Relaxed structures: Sn2S3Se

Biaxial strain was applied to Sn2S3Se in the (001) plane. Positive strain is tensile. Indices refer to the conventional cell of the ordered crystal (Ima2). On the cubic axes of the simpler crystal in which S and Se aren't told apart, (001) is of the type {110}. The atoms and the rest of the lattice relaxed, so that the only stress is the imposed one.

Sn2S3Se (Ima2), -1% biaxial strain in the (001) plane, relaxed in PBEsol (VASP):
{"group": "Ima2", "cell": {"a": 7.402, "b": 10.347, "c": 7.391}, "sites": [["S", "4b", 0.25, 0.0017, 0.997], ["S", "8c", 0.0067, 0.2481, 0.7531], ["Se", "4b", 0.25, 0.5091, 0.9912], ["Sn", "4a", 0, 0, 0.7536], ["Sn", "4b", 0.25, 0.2499, 0.502]]}

Sn2S3Se (Ima2), +1% biaxial strain in the (001) plane, relaxed in PBEsol (VASP):
{"group": "Ima2", "cell": {"a": 7.551, "b": 10.556, "c": 7.318}, "sites": [["S", "4b", 0.25, 0.0044, 0.9972], ["S", "8c", 0.0096, 0.2452, 0.7535], ["Se", "4b", 0.25, 0.5056, 0.9904], ["Sn", "4a", 0, 0, 0.7533], ["Sn", "4b", 0.25, 0.2497, 0.0022]]}

Sn2S3Se (Ima2), +2% biaxial strain in the (001) plane, relaxed in PBEsol (VASP):
{"group": "Ima2", "cell": {"a": 7.626, "b": 10.661, "c": 7.286}, "sites": [["S", "4b", 0.25, 0.0058, 0.9972], ["S", "8c", 0.0112, 0.2439, 0.7536], ["Se", "4b", 0.25, 0.504, 0.9902], ["Sn", "4a", 0, 0, 0.7532], ["Sn", "4b", 0.25, 0.2495, 0.0023]]}

Sn2S3Se (Ima2), +2% biaxial strain in the (001) plane, other dimensions held, relaxed in PBEsol (VASP):
{"group": "Ima2", "cell": {"a": 7.626, "b": 10.661, "c": 7.351}, "sites": [["S", "4b", 0.25, 0.0058, 0.9956], ["S", "8c", 0.012, 0.2439, 0.7535], ["Se", "4b", 0.25, 0.504, 0.9921], ["Sn", "4a", 0, 0, 0.7533], ["Sn", "4b", 0.25, 0.2495, 0.0021]]}
